AuPd2In (P-3m1)

AuPd2In was built from AuAg2In (P-3m1; itself made from Ag by substitution) by replacing Ag by Pd.

Method
PBEsol: plane-wave DFT, gave the structure
PET-MAD-S 1.6: machine-learned potential, relaxed for itself

Computing times, on virtual CPUs of a shared Intel Xeon (Granite Rapids) server
Method | k-points | One run
PBEsol | 15×15×4 | 32 s on 1 CPU
r2SCAN | 15×15×4 | 45 s on 1 CPU
PET-MAD-S 1.6 | n/a | under 1 s on 1 CPU
One run is the wall time to compute the 4-atom cell from scratch, at fixed geometry with those k-points, plus any analysis of its bands, orbitals and charges, which differs between methods.

The plasma energy is the unscreened one, from the bands' slopes on the Fermi surface, which was sampled on a fine grid of its own, and not on the k-mesh. It is not the plasmon's energy, which is shifted by transitions between bands. Among metals that have been measured, Drude fits to optical data mostly come within 10% of such values for simple and noble metals. They are up to about 40% lower for transition metals and their compounds, and lower still for strongly correlated ones. The mean over directions is a root mean square. Spin-orbit coupling can matter with Au: in tests on metals with 5d elements, it lowered the plasma energy by 5% typically and 17% at most. The resistivity is only the part that phonons cause in a perfect, ordered crystal, by the Boltzmann equation with harmonic phonons and no thermal expansion. In tests, half of 39 compounds measured 1.2 to 2 times PBEsol's, in part from their defects. A third measured more, carbides often several times as much, and a few somewhat less. Spin-orbit coupling is left out, and can matter with Au: in tests with Ta, W, Re, Ir and Pt, leaving it out put the resistivity 4 to 36% low. The mean over directions is the inverse of the mean conductivity, and is near a polycrystal's value.

Properties
Property | Method and value
Formation energy (eV/atom) | PBEsol gives −0.206, PET-MAD-S 1.6 gives −0.260
Volume per atom (Å³) | PBEsol gives 16.70, PET-MAD-S 1.6 gives 17.26
Resistivity from phonons at 300 K (mean over directions), in μΩ cm | PBEsol gives 8.71
Drude plasma energy (mean over directions), in eV | PBEsol gives 5.94

It has no band gap in PBEsol.

Stability
At 0 K, PBEsol finds no imaginary vibration in a supercell of 72 atoms.

Structure
The crystal is trigonal (P-3m1). Its primitive cell in extended XYZ format, in Å:
4
Lattice="2.9942 0 0 -1.4971 2.593 0 0 0 8.6063" pbc="T T T"
Pd 0 1.729 2.1
Pd 1.497 0.864 6.506
In 0 0 0
Au 0 0 4.303